Crystal record: CdZnGe2O6 (C2/c)

The starting structure is a calculated one from the Alexandria database (agm004973891).

The geometry is from r2SCAN (VASP, 520 eV cutoff) under symmetry constraints. Single-point runs followed with the hybrid HSE06 (VASP). Values from PBEsol (VASP) and the machine-learned potential SevenNet-0 follow a separate relaxation.

Computing times, on virtual CPUs of a shared Intel Xeon server
Method | k-points | One run
r2SCAN (VASP) | 3×3×4 | 6.5 min on 4 CPUs
PBEsol (VASP) | 3×3×4 | 3.7 min on 2 CPUs
HSE06 (VASP) | 2×2×2 | 3 min on 16 CPUs
SevenNet-0 | n/a | under 1 s on 1 CPU
One run is the wall time to compute the 20-atom cell from scratch, at fixed geometry with those k-points, plus any analysis of its bands, orbitals and charges, which differs between methods.

Monoclinic, C2/c (No. 15), with a = 10.092 Å, b = 9.828 Å, c = 5.646 Å, β = 110.4°
O 8f (0.1149, 0.738, 0.092), 8f (0.1235, 0.085, 0.168), 8f (0.3648, 0.042, 0.030)
Zn 4e (0, 0.229, 1/4)
Ge 8f (0.3094, 0.082, 0.288)
Cd 4e (0, 0.106, 3/4)

Zn has 4 O at 1.90 to 2.04 Å; Cd has 6 O at 2.26 to 2.38 Å; Ge has 4 O at 1.74 to 1.78 Å.

Band gap (eV): r2SCAN gives 2.69, HSE06 gives 3.94, PBEsol gives 2.05
Formation energy (eV/atom): r2SCAN gives −1.709, PBEsol gives −1.579, SevenNet-0 gives −1.548
Volume per atom (Å³): r2SCAN gives 13.12, PBEsol gives 13.07, SevenNet-0 gives 13.69
Mean static permittivity: PBEsol gives 9.0
Bulk modulus (GPa): PBEsol gives 84, SevenNet-0 gives 71
Harmonic-mean electron mass (m_e): r2SCAN gives 0.304, PBEsol gives 0.282
Harmonic-mean hole mass (m_e): r2SCAN gives 2.75
Long-wavelength refractive index: PBEsol gives 1.96
Shear modulus (GPa): PBEsol gives 36, SevenNet-0 gives 33

In r2SCAN the gap is indirect; the valence edge is mainly O p; the conduction edge is mainly O s and Ge s.

At 0 K, PBEsol finds no imaginary vibration at the zone centre.